Relaxed structures: HfTiCu2Ge2

Films of HfTiCu2Ge2 with (100) faces were cut to different thicknesses. Each has the bulk's composition, and bare surfaces. The in-plane lattice was held at the bulk's, and all atoms relaxed.

The (100) surface of HfTiCu2Ge2 (I4mm), 3.7 Å film, relaxed in PBEsol (Quantum ESPRESSO):
12
Lattice="13.2034 0 0 0 3.6822 0 0 0 14.8419" pbc="T T F"
Ge 4.789 1.841 6.156
Ge 8.35 1.841 6.21
Cu 6.589 0 6.27
Hf 11.03 1.841 6.791
Cu 13.193 0 6.911
Ti 2.261 1.841 6.973
Ti 8.863 0 7.869
Cu 6.591 1.841 7.931
Hf 4.428 0 8.051
Ge 1.748 0 8.632
Cu 13.19 1.841 8.572
Ge 11.39 0 8.686

The (100) surface of HfTiCu2Ge2 (I4mm), 5.5 Å film, relaxed in PBEsol (Quantum ESPRESSO):
18
Lattice="13.2034 0 0 0 3.6822 0 0 0 16.6839" pbc="T T F"
Ge 4.981 1.841 6.354
Ge 8.251 1.841 6.45
Cu 6.618 0 6.546
Cu 13.145 0 6.539
Hf 10.943 1.841 6.552
Ti 2.369 1.841 6.78
Ge 1.661 0 8.342
Hf 4.348 0 8.342
Ti 8.813 0 8.342
Ge 11.408 0 8.342
Cu 6.612 1.841 8.342
Cu 13.181 1.841 8.342
Ti 2.369 1.841 9.904
Cu 6.618 0 10.138
Cu 13.145 0 10.145
Hf 10.943 1.841 10.131
Ge 8.251 1.841 10.234
Ge 4.981 1.841 10.329

The (100) surface of HfTiCu2Ge2 (I4mm), 7.4 Å film, relaxed in PBEsol (Quantum ESPRESSO):
24
Lattice="13.2034 0 0 0 3.6822 0 0 0 18.5258" pbc="T T F"
Ge 4.906 1.841 6.244
Ge 8.309 1.841 6.374
Cu 6.612 0 6.525
Cu 13.189 0 6.602
Hf 10.998 1.841 6.59
Ti 2.283 1.841 6.759
Hf 4.334 0 8.247
Cu 6.605 1.841 8.216
Ti 8.851 0 8.311
Ge 1.668 0 8.432
Ge 11.472 0 8.415
Cu 13.198 1.841 8.446
Cu 6.596 0 10.08
Ge 4.87 1.841 10.111
Ge 8.269 1.841 10.094
Ti 2.249 1.841 10.215
Cu 0.004 0 10.309
Hf 10.936 1.841 10.279
Ti 8.885 0 11.766
Hf 4.396 0 11.936
Cu 6.587 1.841 11.924
Cu 0.01 1.841 12
Ge 1.708 0 12.152
Ge 11.508 0 12.282
